Relaxed structures: Sc3Fe2Si3

Shear strain was applied to Sc3Fe2Si3 between [100] and [010]. The strain is the decrease of the right angle between them, in hundredths of a radian. Indices refer to the conventional cell of the ordered crystal (Cmcm). Only the atoms relaxed in the strained cells.

Sc3Fe2Si3 (Cmcm), relaxed in LDA (GPAW):
{"group": "Cmcm", "cell": {"a": 3.877, "b": 9.723, "c": 12.646}, "sites": [["Fe", "8f", 0, 0.2146, 0.0823], ["Sc", "4c", 0, 0.3612, 0.75], ["Sc", "8f", 0, 0.0808, 0.6127], ["Si", "4c", 0, 0.3283, 0.25], ["Si", "8f", 0, 0.383, 0.541]]}

Sc3Fe2Si3 (Cmcm), +1.12% shear strain between [100] and [010], relaxed in LDA (GPAW):
{"group": "P2_1/m", "cell": {"a": 3.877, "b": 12.646, "c": 5.214, "beta": 111.18}, "sites": [["Fe", "4f", 0.2129, 0.0823, 0.4292], ["Sc", "2e", 0.3581, 0.75, 0.7224], ["Sc", "4f", 0.0811, 0.6127, 0.1616], ["Si", "2e", 0.3284, 0.25, 0.6566], ["Si", "4f", 0.3829, 0.541, 0.766]]}

Sc3Fe2Si3 (Cmcm), +2.25% shear strain between [100] and [010], relaxed in LDA (GPAW):
{"group": "P2_1/m", "cell": {"a": 3.877, "b": 12.646, "c": 5.193, "beta": 110.62}, "sites": [["Fe", "4f", 0.2112, 0.0823, 0.4292], ["Sc", "2e", 0.355, 0.75, 0.7224], ["Sc", "4f", 0.0815, 0.6127, 0.1617], ["Si", "2e", 0.3285, 0.25, 0.6566], ["Si", "4f", 0.3827, 0.541, 0.7659]]}

Sc3Fe2Si3 (Cmcm), +3.38% shear strain between [100] and [010], relaxed in LDA (GPAW):
{"group": "P2_1/m", "cell": {"a": 3.877, "b": 12.646, "c": 5.173, "beta": 110.06}, "sites": [["Fe", "4f", 0.2095, 0.0824, 0.4292], ["Sc", "2e", 0.3518, 0.75, 0.7224], ["Sc", "4f", 0.082, 0.6127, 0.1619], ["Si", "2e", 0.3287, 0.25, 0.6566], ["Si", "4f", 0.3826, 0.5409, 0.7658]]}
